Relaxed structures: AlPt27Pd4

A second Al atom was put on Pt sites at different distances from the first, in Al-doped Pt7Pd. All runs used one cell of 32 atoms, in which the atoms and the lattice relaxed.

AlPt27Pd4 (Pm-3m), relaxed in r2SCAN:
{"group": "Pm-3m", "cell": {"a": 7.856}, "sites": [["Al", "1b", 0.5, 0.5, 0.5], ["Pd", "1a", 0, 0, 0], ["Pd", "3c", 0, 0.5, 0.5], ["Pt", "3d", 0, 0, 0.5], ["Pt", "12i", 0, 0.2516, 0.2516], ["Pt", "12j", 0.2544, 0.2544, 0.5]]}

AlPt27Pd4 (Pm-3m), relaxed in PBEsol:
{"group": "Pm-3m", "cell": {"a": 7.811}, "sites": [["Al", "1b", 0.5, 0.5, 0.5], ["Pd", "1a", 0, 0, 0], ["Pd", "3c", 0, 0.5, 0.5], ["Pt", "3d", 0, 0, 0.5], ["Pt", "12i", 0, 0.2514, 0.2514], ["Pt", "12j", 0.2538, 0.2538, 0.5]]}

AlPt13Pd2 (Amm2), close pair, relaxed in r2SCAN:
{"group": "Amm2", "cell": {"a": 7.83, "b": 11.1, "c": 11.111}, "sites": [["Al", "2b", 0.5, 0, 0.2414], ["Al", "2b", 0.5, 0, 0.5094], ["Pd", "2a", 0, 0, 0.001], ["Pd", "2a", 0, 0, 0.4973], ["Pd", "4e", 0.5, 0.2483, 0.2491], ["Pt", "2a", 0, 0, 0.2535], ["Pt", "2a", 0, 0, 0.7486], ["Pt", "2b", 0.5, 0, 0.0033], ["Pt", "2b", 0.5, 0, 0.7469], ["Pt", "4d", 0, 0.2475, 0.4994], ["Pt", "4d", 0, 0.2478, 0.251], ["Pt", "4e", 0.5, 0.2481, 0.4999], ["Pt", "8f", 0.2511, 0.1272, 0.875], ["Pt", "8f", 0.2529, 0.1241, 0.1282], ["Pt", "8f", 0.253, 0.1239, 0.6218], ["Pt", "8f", 0.2654, 0.1193, 0.375]]}

AlPt13Pd2 (Amm2), close pair, relaxed in PBEsol:
{"group": "Amm2", "cell": {"a": 7.788, "b": 11.038, "c": 11.047}, "sites": [["Al", "2b", 0.5, 0, 0.2418], ["Al", "2b", 0.5, 0, 0.5089], ["Pd", "2a", 0, 0, 0.0008], ["Pd", "2a", 0, 0, 0.4977], ["Pd", "4e", 0.5, 0.2481, 0.2493], ["Pt", "2a", 0, 0, 0.2531], ["Pt", "2a", 0, 0, 0.7488], ["Pt", "2b", 0.5, 0, 0.0029], ["Pt", "2b", 0.5, 0, 0.7473], ["Pt", "4d", 0, 0.2477, 0.4993], ["Pt", "4d", 0, 0.2481, 0.2509], ["Pt", "4e", 0.5, 0.2483, 0.5], ["Pt", "8f", 0.2511, 0.1268, 0.8749], ["Pt", "8f", 0.2523, 0.1243, 0.1276], ["Pt", "8f", 0.2527, 0.1241, 0.6224], ["Pt", "8f", 0.2634, 0.12, 0.375]]}

AlPt13Pd2 (Amm2), middle pair, relaxed in r2SCAN:
{"group": "Amm2", "cell": {"a": 7.85, "b": 11.117, "c": 11.074}, "sites": [["Al", "2a", 0, 0, 0.2499], ["Al", "2b", 0.5, 0, 0.5009], ["Pd", "2a", 0, 0, 0.0034], ["Pd", "2a", 0, 0, 0.494], ["Pd", "4e", 0.5, 0.2496, 0.2495], ["Pt", "2a", 0, 0, 0.7475], ["Pt", "2b", 0.5, 0, 0.002], ["Pt", "2b", 0.5, 0, 0.2559], ["Pt", "2b", 0.5, 0, 0.7465], ["Pt", "4d", 0, 0.2472, 0.2501], ["Pt", "4d", 0, 0.2487, 0.5002], ["Pt", "4e", 0.5, 0.2472, 0.5], ["Pt", "8f", 0.2471, 0.1234, 0.1284], ["Pt", "8f", 0.2501, 0.1261, 0.8748], ["Pt", "8f", 0.2509, 0.122, 0.3752], ["Pt", "8f", 0.2532, 0.1235, 0.6217]]}

AlPt13Pd2 (Amm2), middle pair, relaxed in PBEsol:
{"group": "Amm2", "cell": {"a": 7.805, "b": 11.05, "c": 11.02}, "sites": [["Al", "2a", 0, 0, 0.25], ["Al", "2b", 0.5, 0, 0.5006], ["Pd", "2a", 0, 0, 0.0031], ["Pd", "2a", 0, 0, 0.4946], ["Pd", "4e", 0.5, 0.2497, 0.2496], ["Pt", "2a", 0, 0, 0.7478], ["Pt", "2b", 0.5, 0, 0.0017], ["Pt", "2b", 0.5, 0, 0.255], ["Pt", "2b", 0.5, 0, 0.747], ["Pt", "4d", 0, 0.2474, 0.2501], ["Pt", "4d", 0, 0.2489, 0.5002], ["Pt", "4e", 0.5, 0.2474, 0.5], ["Pt", "8f", 0.2477, 0.1237, 0.1278], ["Pt", "8f", 0.25, 0.1259, 0.8748], ["Pt", "8f", 0.2508, 0.1225, 0.3752], ["Pt", "8f", 0.2527, 0.1237, 0.6223]]}

AlPt13Pd2 (P4/mmm), far pair, relaxed in r2SCAN:
{"group": "P4/mmm", "cell": {"a": 5.546, "c": 7.847}, "sites": [["Al", "1b", 0, 0, 0.5], ["Pd", "1a", 0, 0, 0], ["Pd", "1d", 0.5, 0.5, 0.5], ["Pt", "1c", 0.5, 0.5, 0], ["Pt", "2e", 0, 0.5, 0.5], ["Pt", "2f", 0, 0.5, 0], ["Pt", "8r", 0.2474, 0.2474, 0.2549]]}

AlPt13Pd2 (P4/mmm), far pair, relaxed in PBEsol:
{"group": "P4/mmm", "cell": {"a": 5.515, "c": 7.804}, "sites": [["Al", "1b", 0, 0, 0.5], ["Pd", "1a", 0, 0, 0], ["Pd", "1d", 0.5, 0.5, 0.5], ["Pt", "1c", 0.5, 0.5, 0], ["Pt", "2e", 0, 0.5, 0.5], ["Pt", "2f", 0, 0.5, 0], ["Pt", "8r", 0.2478, 0.2478, 0.2542]]}
